Orthorhombic ZrSi3C2Ge2 from first principles

This crystal was derived from SnSi3C2Ge2 (Pmm2; itself made from SiGe by substitution) by replacing Sn by Zr.

VASP relaxed the cell in PBEsol, with PBE PAW potentials (C, Si, Ge_d, Zr_sv), a 520 eV cutoff, Gaussian smearing of 0.1 eV. A copy was also relaxed with the machine-learned potential PET-MAD-S 1.6.

Computing times, on virtual CPUs of a shared server
Method | k-points | One run
PBEsol (VASP) | 11×9×3 | 2.6 min on 1 CPU
r2SCAN (VASP) | 11×9×3 | 7.3 min on 1 CPU
PET-MAD-S 1.6 | n/a | under 1 s on 1 CPU
One run is the wall time to compute the 8-atom cell from scratch, at fixed geometry with those k-points, plus any analysis of its bands, orbitals and charges, which differs between methods.

The density of states is a broadened average over interpolated bands, and can be 20% or more from the value at the Fermi level itself. The formation energy's elemental references include diamond-cubic C.

The crystal is orthorhombic (Pmm2). Its primitive cell in JSON:
{"lattice_angstrom": [[0.0, 0.0, 3.1137], [3.4736, 0.0, 0.0], [0.0, 11.7753, 0.0]], "species": ["C", "C", "Si", "Si", "Si", "Ge", "Ge", "Zr"], "fractional": [[0.0, 0.5, 0.1544], [0.0, 0.5, 0.6099], [0.5, 0.5, 0.2356], [0.0, 0.0, 0.5326], [0.5, 0.5, 0.7043], [0.5, 0.0, 0.3761], [0.5, 0.0, 0.8439], [0.0, 0.0, 0.0433]]}

At 0 K, PET-MAD-S 1.6 finds almost no stiffness against one strain. In PBEsol it is unstable against its elements.

Formation energy (eV/atom): PBEsol gives 0.138, PET-MAD-S 1.6 gives 0.118
Volume per atom (Å³): PBEsol gives 15.92, PET-MAD-S 1.6 gives 16.09
Density of states at E_F (states/eV per atom): PBEsol gives 0.35

It has no band gap in PBEsol. The tight-binding model GFN1-xTB has no result, as it failed a test of convergence.